Trigonal Sc2MgO4 from first principles

This crystal was built from Sc2ZnO4 (R3m; itself made from InGaZnO4 by substitution) by replacing Zn by Mg.

How was it computed?
VASP relaxed the cell in PBEsol, with PBE PAW potentials (O, Mg, Sc_sv), a 520 eV cutoff, Gaussian smearing of 0.1 eV. That geometry also served for r2SCAN (VASP). A copy was also relaxed with the machine-learned potential SevenNet-l3i5.

Computing times, on virtual CPUs of a shared server
Method | k-points | One run
PBEsol (VASP) | 12×12×12 | 2.5 min on 2 CPUs
r2SCAN (VASP) | 12×12×12 | 8.6 min on 4 CPUs
SevenNet-l3i5 | n/a | under 1 s on 1 CPU
One run is the wall time to compute the 7-atom cell from scratch, at fixed geometry with those k-points, plus any analysis of its bands, orbitals and charges, which differs between methods.

In PBEsol, the conduction edge lies off the points of symmetry and was only roughly located, which at times puts the electron mass 10% or more off.

Where are the atoms?
The crystal is trigonal (R3m). Its primitive cell in extended XYZ format, in Å:
7
Lattice="1.6915 2.9298 0 3.383 0 0 -1.6915 -0.9766 -8.5326" pbc="T T T"
O 3.383 1.953 -0.932
O 0 0 -7.534
O 3.383 1.953 -5.348
O 0 0 -3.357
Sc 0 0 -5.479
Sc 0 0 -0.026
Mg 3.383 1.953 -2.922

Mg has 5 O at 1.99 to 2.43 Å.

What is known of its stability?
At 0 K, SevenNet-l3i5 finds no imaginary vibration in a supercell of 28 atoms.

What does the calculation predict?
Property | Method and value
Band gap (eV) | PBEsol gives 2.87, r2SCAN gives 3.39
Formation energy (eV/atom) | PBEsol gives −3.300, SevenNet-l3i5 gives −3.203
Volume per atom (Å³) | PBEsol gives 12.08, SevenNet-l3i5 gives 12.50
Bulk modulus (GPa) | SevenNet-l3i5 gives 142
Harmonic-mean electron mass (m_e) | PBEsol gives 0.810, r2SCAN gives 0.802
Harmonic-mean hole mass (m_e) | PBEsol gives 0.99, r2SCAN gives 1.04

In PBEsol the gap is indirect; the valence edge is mainly O p; the conduction edge is mainly Sc d.